Eu6Ag8Cu15 (Fm-3m)

The starting structure is that of Lu6Cu23 (Fm-3m), with Lu replaced by Eu, and the Cu on one of its sites replaced by Ag.

Method
VASP relaxed the atoms and the lattice in PBE+U, with PBE PAW potentials (Cu, Ag, Eu), a 520 eV cutoff, Gaussian smearing of 0.1 eV, U = 6 eV on Eu f and 4×4×4 k-points along the computed cell's own vectors. The spins are collinear and spin–orbit coupling is left out, so no moment has an orbital part. An atom's moment is the part within a sphere round it, so the atoms' moments needn't add up to the cell's. In a test, a search of spin orders like the one below ended with antiparallel spins for three in four known antiferromagnets, and with parallel ones for seven in eight ferromagnets.

Computing times, on virtual CPUs of a shared server
Method | k-points | Work | Runs | Total CPU time
PBE+U (VASP) | 4×4×4 | 1 cell of 29 atoms, relaxed | 7 | 81 h
A total includes any relaxation, mostly from another method's geometry, and further runs for band edges, spin states, other properties or references, whose cells and meshes can differ.

The PBE+U formation energy is against the pure elements, each relaxed by the same method, and has no fitted corrections. In a test on known compounds, such values lay typically 0.05 eV per atom from measured enthalpies, and over 0.18 in one case of ten. It doesn't show whether the crystal is stable against other compounds.

Results
Property | Method and value
Net spin moment of the 29-atom cell | PBE+U gives 44.71 μB
Formation energy | PBE+U gives −0.071 eV/atom
Volume | PBE+U gives 18.52 Å³ per atom

In PBE+U the state given has parallel spins, and no gap or one of under 0.1 eV. Its spins started with sizes of 7 μB on Eu. The crystal was first relaxed from a start with parallel spins, and one other pattern of signs was then tried at that geometry. The first state is the one given. The other had antiparallel spins that cancel, and lay 52 meV per atom of Eu above it. An order that wasn't tried may lie lower. The relaxation kept the symmetry of the atoms and their starting spins. Any distortions of under 0.02 Å were then averaged out.

Structure
The crystal is cubic (Fm-3m). Its 29-atom cell in fractional coordinates:
a, b, c = 9.124, 9.124, 9.124 Å; α, β, γ = 60°, 60°, 60°
Cu 0 0 0
Cu 0 0 0.5
Cu 0.5 0 0.5
Cu 0 0.5 0.5
Cu 0.5 0.5 0
Cu 0 0.5 0
Cu 0.5 0 0
Cu 0.6778 0.6778 0.9666
Cu 0.6778 0.9666 0.6778
Cu 0.9666 0.6778 0.6778
Cu 0.6778 0.6778 0.6778
Cu 0.3222 0.3222 0.0334
Cu 0.3222 0.0334 0.3222
Cu 0.0334 0.3222 0.3222
Cu 0.3222 0.3222 0.3222
Ag 0.8768 0.8768 0.3696
Ag 0.8768 0.3696 0.8768
Ag 0.3696 0.8768 0.8768
Ag 0.8768 0.8768 0.8768
Ag 0.1232 0.1232 0.6304
Ag 0.1232 0.6304 0.1232
Ag 0.6304 0.1232 0.1232
Ag 0.1232 0.1232 0.1232
Eu 0.7063 0.7063 0.2937
Eu 0.2937 0.7063 0.2937
Eu 0.7063 0.2937 0.2937
Eu 0.2937 0.2937 0.7063
Eu 0.7063 0.2937 0.7063
Eu 0.2937 0.7063 0.7063

Spin moments in μB, in the same order of atoms:
PBE+U: 0.02 0.02 0.02 0.02 0.02 0.02 0.02 0.01 0.01 0.01 0.01 0.01 0.01 0.01 0.01 0.02 0.02 0.02 0.02 0.02 0.02 0.02 0.02 6.79 6.79 6.79 6.79 6.79 6.79